NaTiAs (P4/nmm)

This crystal was modelled from NaMnAs (P4/nmm) by replacing Mn by Ti.

VASP relaxed the cell in PBEsol, with PBE PAW potentials (Na_pv, Ti_sv, As), a 500 eV cutoff, Gaussian smearing of 0.1 eV. A copy was also relaxed with the machine-learned potential PET-OMat-S, r2SCAN (GPAW) and revPBE (GPAW).

Computing times, on virtual CPUs of a shared server
Method | k-points | One run
PBEsol (VASP) | 9×9×5 | not given
revPBE (GPAW) | 9×9×5 | 88 s on 2 CPUs
r2SCAN (GPAW) | 9×9×5 | 2.4 min on 6 CPUs
HSEsol (VASP) | 5×5×3 | not given
PET-OMat-S | n/a | under 1 s on 1 CPU
One run is the wall time to compute the 6-atom cell from scratch, at fixed geometry with those k-points, plus any analysis of its bands, orbitals and charges, which differs between methods.

The density of states is a broadened average over interpolated bands, and can be 20% or more from the value at the Fermi level itself.

The crystal is tetragonal (P4/nmm). Its primitive cell in extended XYZ format, in Å:
6
Lattice="4.1381 0 0 0 4.1381 0 0 0 7.224" pbc="T T T"
Na 2.069 0 4.613
Na 0 2.069 2.611
Ti 2.069 2.069 0
Ti 0 0 0
As 2.069 0 1.531
As 0 2.069 5.693

Formation energy (eV/atom): PBEsol gives −0.579, PET-OMat-S gives −0.597, revPBE gives −0.580
Volume per atom (Å³): PBEsol gives 20.62, PET-OMat-S gives 21.38, r2SCAN gives 20.98, revPBE gives 21.89
Bulk modulus (GPa): PBEsol gives 45, PET-OMat-S gives 41, r2SCAN gives 49
Density of states at E_F (states/eV per atom): PBEsol gives 0.88, r2SCAN gives 0.77, revPBE gives 0.90
Shear modulus (GPa): PBEsol gives 20, PET-OMat-S gives 20, r2SCAN gives 24
Debye temperature from elasticity (K): PBEsol gives 272, PET-OMat-S gives 276, r2SCAN gives 302
Highest phonon at Γ (cm⁻¹): PBEsol gives 303, PET-OMat-S gives 291, r2SCAN gives 301

It has no band gap in PBEsol, and the states at the Fermi level are mainly Ti d.

At 0 K, PBEsol finds no imaginary vibration at the zone centre.